Crystal record: KBaVO3 (Cmce)

The starting structure is that of KBaFeO3 (Cmce), with Fe replaced by V.

Method
VASP relaxed the atoms and the lattice in PBE+U, with PBE PAW potentials (O, K_sv, V_pv, Ba_sv_GW), a 520 eV cutoff, Gaussian smearing of 0.05 eV, U = 3.25 eV on V d and 4×4×2 k-points along the computed cell's own vectors. r2SCAN was run once at that geometry, with no U, from the same starting spins. The spins are collinear and spin–orbit coupling is left out, so no moment has an orbital part. An atom's moment is the part within a sphere round it, so the atoms' moments needn't add up to the cell's. In a test, such moments on V to Ni lay typically 0.2 to 0.4 μB from measured ordered moments. In a test, a search of spin orders like the one below ended with antiparallel spins for three in four known antiferromagnets, and with parallel ones for seven in eight ferromagnets.

Computing times, on virtual CPUs of a shared Intel Xeon server
Method | k-points | Work | Runs | Total CPU time
PBE+U (VASP) | 4×4×2 | 1 cell of 24 atoms, relaxed | 8 | 7.4 h
r2SCAN (VASP) | 4×4×2 | 1 cell of 24 atoms, fixed geometry | 1 | 1.8 h
A total includes any relaxation, mostly from another method's geometry, and further runs for band edges, spin states, other properties or references, whose cells and meshes can differ.

The PBE+U formation energy is against the pure elements, each relaxed by the same method but with no U on V. It includes the fitted corrections of Wang et al. (2021) that the Materials Project uses: −0.687 eV for each O and −1.700 eV for each V. In a test on known compounds, such values lay typically 0.05 eV per atom from measured enthalpies, and over 0.18 in one case of ten. It doesn't show whether the crystal is stable against other compounds.

Structure
The crystal is orthorhombic (Cmce). Its 24-atom cell in JSON:
{"lattice_angstrom": [[2.9715, -5.8605, 0.0], [2.9715, 5.8605, 0.0], [0.0, 0.0, 13.0478]], "species": ["O", "O", "O", "O", "O", "O", "O", "O", "O", "O", "O", "O", "K", "K", "K", "K", "V", "V", "V", "V", "Ba", "Ba", "Ba", "Ba"], "fractional": [[0.4776, 0.0224, 0.25], [0.0224, 0.4776, 0.75], [0.5224, 0.9776, 0.75], [0.9776, 0.5224, 0.25], [0.925, 0.075, 0.3804], [0.075, 0.925, 0.6196], [0.575, 0.425, 0.8804], [0.1716, 0.8284, 0.0452], [0.6716, 0.3284, 0.4548], [0.3284, 0.6716, 0.5452], [0.8284, 0.1716, 0.9548], [0.425, 0.575, 0.1196], [0.9533, 0.0467, 0.1353], [0.0467, 0.9533, 0.8647], [0.5467, 0.4533, 0.6353], [0.4533, 0.5467, 0.3647], [0.73, 0.27, 0.8387], [0.23, 0.77, 0.6613], [0.27, 0.73, 0.1613], [0.77, 0.23, 0.3387], [0.1424, 0.8576, 0.4159], [0.3576, 0.6424, 0.9159], [0.6424, 0.3576, 0.0841], [0.8576, 0.1424, 0.5841]]}

Spin moments in μB, in the same order of atoms:
PBE+U: 0.00 0.00 0.00 0.00 −0.01 0.01 −0.01 0.00 0.00 0.00 0.00 0.01 0.00 0.00 0.00 0.00 1.80 −1.80 −1.80 1.80 0.00 0.00 0.00 0.00
r2SCAN: 0.00 0.00 0.00 0.00 −0.01 0.00 −0.01 0.00 0.00 0.00 0.00 0.00 0.00 0.00 0.00 0.00 1.69 −1.69 −1.69 1.69 0.00 0.00 0.00 0.00

Results
Property | Method and value
Net spin moment of the 24-atom cell | PBE+U gives 0.00 μB, r2SCAN gives 0.00 μB
Formation energy | PBE+U gives −2.470 eV/atom
Volume | PBE+U gives 18.93 Å³ per atom

In PBE+U the state given has antiparallel spins that cancel, and a gap at the computed k-points. Its spins started with sizes of 3 μB on V. The crystal was first relaxed from a start with parallel spins, and two other patterns of signs were then tried at that geometry. The lower lay 25 meV per atom of V below the first state, so it was relaxed in its turn and is the one given. The first had parallel spins, with a net moment of 8.00 μB for this cell. An order that wasn't tried may lie lower. The relaxation kept the symmetry of the atoms and their starting spins. Any distortions of under 0.02 Å were then averaged out.